Relaxed structures: CsAuZnTe2

In CsAuZnTe2, one Zn atom in 6 was replaced by Cu, Ga or Hg. All runs used one cell of 30 atoms, in which the atoms and the lattice relaxed.

CsAuZnTe2 (C2/m), relaxed in r2SCAN:
{"group": "C2/m", "cell": {"a": 6.705, "b": 14.57, "c": 7.192, "beta": 90.02}, "sites": [["Au", "4f", 0.25, 0.25, 0.5], ["Cs", "4i", 0.2499, 0.5, 0.7275], ["Te", "8j", 0.2499, 0.1474, 0.7948], ["Zn", "4g", 0, 0.25, 0]]}

CsAuZnTe2 (C2/m), relaxed in PBEsol:
{"group": "C2/m", "cell": {"a": 6.54, "b": 14.221, "c": 7.166, "beta": 90.04}, "sites": [["Au", "4f", 0.25, 0.25, 0.5], ["Cs", "4i", 0.2498, 0.5, 0.7301], ["Te", "8j", 0.2498, 0.1447, 0.7934], ["Zn", "4g", 0, 0.25, 0]]}

Cu substituting for Zn in CsAuZnTe2 (C2/m), 1 in 6, spin-polarized, relaxed in r2SCAN:
{"group": "C2", "cell": {"a": 15.912, "b": 14.581, "c": 9.785, "beta": 113.3}, "sites": [["Au", "4c", 0.0835, 0.2529, 0.1616], ["Au", "4c", 0.0886, 0.7503, 0.1762], ["Au", "4c", 0.2462, 0.2468, 0.4883], ["Cs", "4c", 0.0053, 0.9922, 0.2401], ["Cs", "4c", 0.1593, 0.499, 0.0914], ["Cs", "4c", 0.174, 0.5083, 0.5791], ["Cu", "2b", 0, 0.2503, 0.5], ["Te", "4c", 0.0053, 0.3545, 0.7226], ["Te", "4c", 0.0168, 0.6495, 0.74], ["Te", "4c", 0.1458, 0.1449, 0.5806], ["Te", "4c", 0.1531, 0.8501, 0.6031], ["Te", "4c", 0.1759, 0.15, 0.0527], ["Te", "4c", 0.1896, 0.8513, 0.0834], ["Zn", "2b", 0, 0.7492, 0.5], ["Zn", "4c", 0.155, 0.2501, 0.8093], ["Zn", "4c", 0.1707, 0.7504, 0.8442]]}

Cu substituting for Zn in CsAuZnTe2 (C2/m), 1 in 6, spin-polarized, relaxed in PBEsol:
{"group": "C2", "cell": {"a": 15.787, "b": 14.282, "c": 9.641, "beta": 114.87}, "sites": [["Au", "4c", 0.0834, 0.2534, 0.1569], ["Au", "4c", 0.1052, 0.7495, 0.2085], ["Au", "4c", 0.2396, 0.2464, 0.4723], ["Cs", "4c", 0.0037, 0.9821, 0.2384], ["Cs", "4c", 0.1595, 0.4976, 0.09], ["Cs", "4c", 0.1732, 0.5193, 0.583], ["Cu", "2b", 0, 0.2507, 0.5], ["Te", "4c", 0.0017, 0.359, 0.2831], ["Te", "4c", 0.0157, 0.6483, 0.7439], ["Te", "4c", 0.1438, 0.1403, 0.5714], ["Te", "4c", 0.1542, 0.8502, 0.6098], ["Te", "4c", 0.1728, 0.149, 0.0417], ["Te", "4c", 0.1957, 0.8541, 0.098], ["Zn", "2b", 0, 0.7468, 0.5], ["Zn", "4c", 0.1474, 0.2511, 0.7947], ["Zn", "4c", 0.1714, 0.7509, 0.8558]]}

Ga substituting for Zn in CsAuZnTe2 (C2/m), 1 in 6, relaxed in r2SCAN:
{"group": "C2", "cell": {"a": 15.907, "b": 14.548, "c": 9.868, "beta": 111.84}, "sites": [["Au", "4c", 0.0838, 0.2491, 0.1628], ["Au", "4c", 0.0854, 0.7489, 0.1703], ["Au", "4c", 0.2452, 0.2517, 0.4892], ["Cs", "4c", 0.0071, 0.9969, 0.2414], ["Cs", "4c", 0.1594, 0.5024, 0.0928], ["Cs", "4c", 0.1731, 0.5012, 0.5748], ["Ga", "2b", 0, 0.2542, 0.5], ["Te", "4c", 0.0149, 0.6475, 0.7343], ["Te", "4c", 0.0169, 0.3539, 0.7492], ["Te", "4c", 0.1517, 0.8531, 0.6006], ["Te", "4c", 0.1548, 0.147, 0.5985], ["Te", "4c", 0.1819, 0.8519, 0.0697], ["Te", "4c", 0.1831, 0.1454, 0.0686], ["Zn", "2b", 0, 0.7503, 0.5], ["Zn", "4c", 0.1662, 0.7499, 0.8345], ["Zn", "4c", 0.1675, 0.2487, 0.8351]]}

Ga substituting for Zn in CsAuZnTe2 (C2/m), 1 in 6, relaxed in PBEsol:
{"group": "C2", "cell": {"a": 15.79, "b": 14.178, "c": 9.74, "beta": 112.84}, "sites": [["Au", "4c", 0.0816, 0.2491, 0.1561], ["Au", "4c", 0.0873, 0.7479, 0.1755], ["Au", "4c", 0.238, 0.2527, 0.4719], ["Cs", "4c", 0.0066, 0.9962, 0.2412], ["Cs", "4c", 0.161, 0.5029, 0.0933], ["Cs", "4c", 0.1727, 0.5018, 0.5748], ["Ga", "2b", 0, 0.2547, 0.5], ["Te", "4c", 0.0148, 0.6435, 0.735], ["Te", "4c", 0.0172, 0.3554, 0.7505], ["Te", "4c", 0.1516, 0.856, 0.602], ["Te", "4c", 0.1546, 0.1456, 0.5937], ["Te", "4c", 0.1808, 0.8551, 0.0729], ["Te", "4c", 0.1834, 0.143, 0.0674], ["Zn", "2b", 0, 0.7491, 0.5], ["Zn", "4c", 0.1652, 0.7506, 0.8366], ["Zn", "4c", 0.1688, 0.2485, 0.8332]]}

Hg substituting for Zn in CsAuZnTe2 (C2/m), 1 in 6, relaxed in r2SCAN:
{"group": "C2", "cell": {"a": 15.904, "b": 14.578, "c": 9.899, "beta": 111.17}, "sites": [["Au", "4c", 0.0796, 0.2496, 0.1568], ["Au", "4c", 0.0809, 0.7504, 0.1623], ["Au", "4c", 0.2416, 0.75, 0.4865], ["Cs", "4c", 0.0086, 0.0043, 0.2451], ["Cs", "4c", 0.1585, 0.5021, 0.09], ["Cs", "4c", 0.1715, 0.4936, 0.5736], ["Hg", "2b", 0, 0.2499, 0.5], ["Te", "4c", 0.0144, 0.6482, 0.7322], ["Te", "4c", 0.0219, 0.3543, 0.7555], ["Te", "4c", 0.151, 0.8543, 0.5968], ["Te", "4c", 0.1628, 0.1452, 0.6129], ["Te", "4c", 0.1781, 0.8526, 0.0607], ["Te", "4c", 0.185, 0.1455, 0.076], ["Zn", "2b", 0, 0.752, 0.5], ["Zn", "4c", 0.1655, 0.75, 0.828], ["Zn", "4c", 0.1723, 0.249, 0.8439]]}

Hg substituting for Zn in CsAuZnTe2 (C2/m), 1 in 6, relaxed in PBEsol:
{"group": "C2", "cell": {"a": 15.78, "b": 14.209, "c": 9.774, "beta": 112.06}, "sites": [["Au", "4c", 0.0767, 0.2495, 0.151], ["Au", "4c", 0.0785, 0.75, 0.1574], ["Au", "4c", 0.2339, 0.7506, 0.4707], ["Cs", "4c", 0.0072, 0.0057, 0.2465], ["Cs", "4c", 0.159, 0.5031, 0.0898], ["Cs", "4c", 0.1706, 0.4912, 0.5746], ["Hg", "2b", 0, 0.2502, 0.5], ["Te", "4c", 0.0139, 0.6457, 0.7312], ["Te", "4c", 0.0224, 0.3567, 0.757], ["Te", "4c", 0.1515, 0.8582, 0.594], ["Te", "4c", 0.1636, 0.1433, 0.6139], ["Te", "4c", 0.1766, 0.8545, 0.0572], ["Te", "4c", 0.1846, 0.1417, 0.0788], ["Zn", "2b", 0, 0.7537, 0.5], ["Zn", "4c", 0.1662, 0.7496, 0.8243], ["Zn", "4c", 0.173, 0.2483, 0.8466]]}
